ScAuSn5 (P4/mmm)

ScAuSn5 was modelled from ScAuIn5 (P4/mmm) by replacing In by Sn.

Method
Structure relaxed by r2SCAN in our DFT code. Relaxed separately: PBEsol (our DFT code), the machine-learned potential PET-OMAD-S and N12 (VASP).

Computing times, on virtual CPUs of a shared Intel Xeon server
Method | k-points | One run
r2SCAN (our DFT code) | 7×7×5 | 65 s on 1 CPU
PBEsol (our DFT code) | 7×7×5 | 51 s on 1 CPU
N12 (VASP) | 7×7×5 | not given
r2SCAN+SOC (our DFT code) | 7×7×5 | 1.9 min on 1 CPU
HSE06 (our DFT code) | 6×6×4 | 1.9 min on 4 CPUs
PET-OMAD-S | n/a | under 1 s on 1 CPU
One run is the wall time to compute the 7-atom cell from scratch, at fixed geometry with those k-points, plus any analysis of its bands, orbitals and charges, which differs between methods.

The cell's proportions changed by 36% as it relaxed. N12 is a nonseparable gradient functional of the Minnesota family, fitted to molecules and solids. The density of states is a broadened average over interpolated bands, and can be 20% or more from the value at the Fermi level itself.

Structure
data_ScAuSn5
_symmetry_space_group_name_H-M 'P4/mmm'
_symmetry_Int_Tables_number 123
_cell_length_a 4.364
_cell_length_b 4.364
_cell_length_c 9.245
_cell_angle_alpha 90
_cell_angle_beta 90
_cell_angle_gamma 90
loop_
_atom_site_label
_atom_site_fract_x
_atom_site_fract_y
_atom_site_fract_z
Sc1 0 0 0
Sn1 0.5 0.5 0
Sn2 0 0.5 0.2821
Au1 0 0 0.5

Stability
At 0 K, PBEsol finds a vibration that is very soft or unstable.

Properties
Property | Method and value
Formation energy (eV/atom) | r2SCAN gives −0.060, PBEsol gives −0.183, PET-OMAD-S gives −0.176, N12 gives −0.225
Volume per atom (Å³) | r2SCAN gives 25.16, PBEsol gives 24.54, PET-OMAD-S gives 24.41, N12 gives 24.52
Density of states at E_F (states/eV per atom) | r2SCAN gives 0.48, PBEsol gives 0.54, N12 gives 0.52
Highest phonon at Γ (cm⁻¹) | PBEsol gives 169, PET-OMAD-S gives 162

It has no band gap in r2SCAN, and the states at the Fermi level are mainly Sn p and Sc d. It has none in HSE06 either. With 10×10×6 k-points in place of 7×7×5, r2SCAN gives a density of states at E_F of 0.52 states/eV per atom.